Relaxed structures: PtS2

In strained PtS2, one S atom in 18 was replaced by P or Cl. All runs used one cell of 27 atoms, in which the atoms and the lattice normal to the strained plane relaxed.

PtS2 (P-3m1), under -0.8% of biaxial strain in the (0001) plane, relaxed in PBE+D3(BJ):
{"group": "P-3m1", "cell": {"a": 3.555, "c": 4.829}, "sites": [["Pt", "1a", 0, 0, 0], ["S", "2d", "1/3", "2/3", 0.7471]]}

P substituting for S in PtS2 (P-3m1), under -0.8% of biaxial strain in the (0001) plane, 1 in 18, spin-polarized, relaxed in PBE+D3(BJ):
{"group": "R3m", "cell": {"a": 10.666, "c": 13.991}, "sites": [["P", "3a", 0, 0, 0.3537], ["Pt", "9b", 0.2215, 0.1107, 0.1134], ["Pt", "9b", 0.2221, 0.111, 0.4414], ["Pt", "9b", 0.2222, 0.1111, 0.7771], ["S", "3a", 0, 0, 0.0265], ["S", "3a", 0, 0, 0.6908], ["S", "9b", 0.1076, 0.2151, 0.2036], ["S", "9b", 0.1098, 0.2196, 0.528], ["S", "9b", 0.1106, 0.2212, 0.8647], ["S", "18c", 0.0015, 0.3341, 0.6908]]}

Cl substituting for S in PtS2 (P-3m1), under -0.8% of biaxial strain in the (0001) plane, 1 in 18, spin-polarized, relaxed in PBE+D3(BJ):
{"group": "R3m", "cell": {"a": 10.666, "c": 14.689}, "sites": [["Cl", "3a", 0, 0, 0.3443], ["Pt", "9b", 0.2201, 0.4403, 0.1113], ["Pt", "9b", 0.2219, 0.1109, 0.1132], ["Pt", "9b", 0.222, 0.111, 0.778], ["S", "3a", 0, 0, 0.0295], ["S", "3a", 0, 0, 0.6946], ["S", "9b", 0.11, 0.555, 0.8629], ["S", "9b", 0.1103, 0.2205, 0.5264], ["S", "9b", 0.1107, 0.2214, 0.8618], ["S", "18c", 0.002, 0.334, 0.6952]]}
